Orthorhombic CrFe4Al6 from first principles

CrFe4Al6 was built from Fe5Al6 (Immm) by replacing 20% of the Fe by Cr in an ordered pattern.

How was it computed?
Structure relaxed by PBEsol in the program VASP. Also run on that structure: r2SCAN (VASP) and mBEEF (VASP). Relaxed separately: the machine-learned potential MACE-MPA-0.

Computing times, on virtual CPUs of a shared AMD EPYC server
Method | k-points | One run
PBEsol (VASP) | 8×8×8 | not given
r2SCAN (VASP) | 8×8×8 | not given
mBEEF (VASP) | 8×8×8 | not given
MACE-MPA-0 | n/a | under 1 s on 1 CPU
PBEsol+DMFT (w2dynamics) | 8×8×8 | 21 min on 8 CPUs
One run is the wall time to compute the 11-atom cell from scratch, at fixed geometry with those k-points, plus any analysis of its bands, orbitals and charges, which differs between methods. DMFT's k-points and times are for primitive cells, which can have fewer atoms, and one run covers its bands and all the iterations of its loop.

mBEEF is a meta-GGA that was fitted to molecules, solids and adsorption together. The density of states is a broadened average over interpolated bands, and can be 20% or more from the value at the Fermi level itself. The spins were started parallel, and another order may lie lower.

What does the calculation predict?
Property | Method and value
Formation energy (eV/atom) | PBEsol gives −0.219, MACE-MPA-0 gives −0.207
Spin moment per atom (μB) | PBEsol gives 0.46, r2SCAN gives 0.83, mBEEF gives 0.65
Volume per atom (Å³) | PBEsol gives 12.87, MACE-MPA-0 gives 13.15
Bulk modulus (GPa) | MACE-MPA-0 gives 109
Density of states within 0.4 eV of E_F (states/eV per atom) | PBEsol gives 0.86, r2SCAN gives 0.63, mBEEF gives 0.50

It has no band gap in PBEsol, and the states at the Fermi level are mainly Fe d. r2SCAN-L in the program VASP has no result, as it failed a test of convergence. Dynamical mean-field theory (PBEsol+DMFT in w2dynamics; U = 4.5 eV and J = 0.7 eV on Cr d; U = 6.6 eV and J = 0.82 eV on Fe d) describes the paramagnet at 600 K. Such results depend on U and J. The paramagnet is a metal whose carriers scatter off the localised d electrons of Cr, so no mass enhancement is given. It has unscreened d moments of up to 3.4 μB.

What is known of its stability?
At 0 K, MACE-MPA-0 finds no imaginary vibration in a supercell of 44 atoms. Its PBEsol energy of mixing from Fe5Al6 and Cr5Al6 in the Immm structure is +9 meV/atom.

Where are the atoms?
The crystal is orthorhombic, Immm (No. 71), with a = 4.012 Å, b = 5.852 Å, c = 12.059 Å. Its sites are Al 4h (0, 0.217, 1/2), 8l (0, 0.263, 0.1714); Cr 2a (0, 0, 0); Fe 4i (0, 0, 0.3280), 4j (1/2, 0, 0.1509).